Relaxed structures: SnSiO4

In SnSiO4, a fraction x of the Sn atoms was replaced by Hf. Every composition used one cell of 12 atoms with 2 of these sites, and the atoms and the lattice relaxed.

HfSiO4 (P21/c), relaxed in PBE (VASP):
{"group": "P2_1/c", "cell": {"a": 5.35, "b": 4.586, "c": 5.336, "beta": 111.07}, "sites": [["Hf", "2a", 0, 0, 0], ["O", "4e", 0.1823, 0.66, 0.8842], ["O", "4e", 0.3703, 0.2181, 0.1823], ["Si", "2d", 0.5, 0, 0.5]]}
